K2CdSnS4 (I-4)

The starting structure is a calculated one from the Open Quantum Materials Database.

Method
r2SCAN: meta-GGA DFT (our DFT code), gave the structure
HSE06: hybrid DFT (PySCF), at the r2SCAN geometry
PBEsol: plane-wave DFT (our DFT code), relaxed for itself
HISS+SOC: hybrid DFT (our DFT code), at the r2SCAN geometry

Computing times, on virtual CPUs of a shared AMD EPYC server
Method | k-points | One run
r2SCAN (our DFT code) | 5×5×5 | 63 s on 1 CPU
PBEsol (our DFT code) | 5×5×5 | 36 s on 1 CPU
r2SCAN+D3(BJ)-ATM (our DFT code) | 5×5×5 | 27 s on 1 CPU
mBEEF (VASP) | 5×5×5 | not given
HISS+SOC (our DFT code) | 3×3×3 | 4.6 min on 2 CPUs
HSE06 (PySCF) | 3×3×3 | not given
One run is the wall time to compute the 8-atom cell from scratch, at fixed geometry with those k-points, plus any analysis of its bands, orbitals and charges, which differs between methods.

The formation energy's elemental references include the S8 molecule. HISS is a doubly range-separated hybrid on PBE, with exact exchange only at middle range.

Structure
The crystal is tetragonal, I-4 (No. 82), with a = 7.302 Å, c = 8.656 Å. Its sites are S 8g (0.228, 0.328, 0.111); K 2a (0, 0, 0), 2d (1/2, 0, 1/4); Cd 2b (0, 0, 1/2); Sn 2c (0, 1/2, 1/4). Cd has 4 S at 2.54 Å; Sn has 4 S at 2.40 Å.

Properties
Property | Method and value
Band gap (eV) | r2SCAN gives 2.37, HSE06 gives 2.80, PBEsol gives 1.83, HISS+SOC gives 3.37
Formation energy (eV/atom) | r2SCAN gives −1.040, PBEsol gives −0.865
Volume per atom (Å³) | r2SCAN gives 28.85, PBEsol gives 28.17
Mean static permittivity | r2SCAN gives 11.0, PBEsol gives 12.0
Harmonic-mean electron mass (m_e) | r2SCAN gives 0.370, PBEsol gives 0.331
Harmonic-mean hole mass (m_e) | r2SCAN gives 0.89, PBEsol gives 0.79
Long-wavelength refractive index | r2SCAN gives 2.05, PBEsol gives 2.17
Highest TO phonon at Γ (cm⁻¹) | r2SCAN gives 353, PBEsol gives 347

In r2SCAN the gap is direct; the valence edge is mainly S p.

Stability
At 0 K, r2SCAN finds no imaginary vibration at the zone centre, though PBEsol finds it unstable against strain.